Relaxed structures: PdTa2S4Se2

Sheets with different numbers of layers were taken from layered PdTa2S4Se2, stacked as in the bulk. Each sheet stands free in vacuum, and its atoms and in-plane lattice relaxed.

PdTa2S4Se2 (Cm), relaxed in PBE+D3(BJ) (VASP):
{"group": "Cm", "cell": {"a": 11.883, "b": 3.274, "c": 10.106, "beta": 116.08}, "sites": [["Pd", "2a", 0.0024, 0, 0.9976], ["S", "2a", 0.0117, 0, 0.2339], ["S", "2a", 0.2836, 0.5, 0.8728], ["S", "2a", 0.3336, 0, 0.4652], ["S", "2a", 0.4905, 0.5, 0.7593], ["Se", "2a", 0.1411, 0.5, 0.5393], ["Se", "2a", 0.2331, 0, 0.1256], ["Ta", "2a", 0.1836, 0.5, 0.293], ["Ta", "2a", 0.3203, 0, 0.7132]]}

A sheet of PdTa2S4Se2 (Cm), 1 layer, relaxed in PBE+D3(BJ) (VASP):
9
Lattice="9.3118 -0.0089 0 -0.5746 3.2292 0 0 0 16.7842" pbc="T T F"
S 1.406 0.25 6.477
Se 4.41 0.785 6.771
S 6.826 2.88 7.066
Ta 2.363 2.086 7.834
Pd 0.014 0.003 8.344
Ta 6.318 1.124 8.743
S 4.34 2.438 9.473
S 1.979 0.352 9.572
Se 7.292 2.963 10.321

A sheet of PdTa2S4Se2 (Cm), 2 layers, relaxed in PBE+D3(BJ) (VASP):
18
Lattice="9.3242 -0.0052 0 -0.574 3.2262 0 0 0 22.6448" pbc="T T F"
S 1.391 0.248 6.47
Se 4.389 0.781 6.752
S 6.827 2.879 7.032
Ta 2.345 2.081 7.83
Pd 8.743 3.22 8.33
Ta 6.304 1.122 8.702
S 4.334 2.435 9.446
S 1.957 0.348 9.564
Se 7.261 2.956 10.281
S 0.206 1.701 12.365
Se 3.186 2.231 12.659
S 6.175 1.099 12.948
Ta 1.72 0.306 13.728
Pd 8.111 1.443 14.208
Ta 5.098 2.571 14.624
S 3.697 0.658 15.36
S 0.741 1.796 15.458
Se 6.659 1.185 16.19
